Relaxed structures: CoCu2Al

In CoCu2Al, every Cu atom was replaced by Ti or Ni. Each began in the structure of CoCu2Al, and the atoms and the lattice relaxed within its symmetry.

CoTi2Al (R3m), held on the lattice of CoCu2Al, spin-polarized, relaxed in PBE (VASP):
{"group": "R3m", "cell": {"a": 2.646, "c": 24.492}, "sites": [["Al", "3a", 0, 0, 0.0079], ["Co", "3a", 0, 0, 0.7499], ["Ti", "3a", 0, 0, 0.2495], ["Ti", "3a", 0, 0, 0.4928]]}
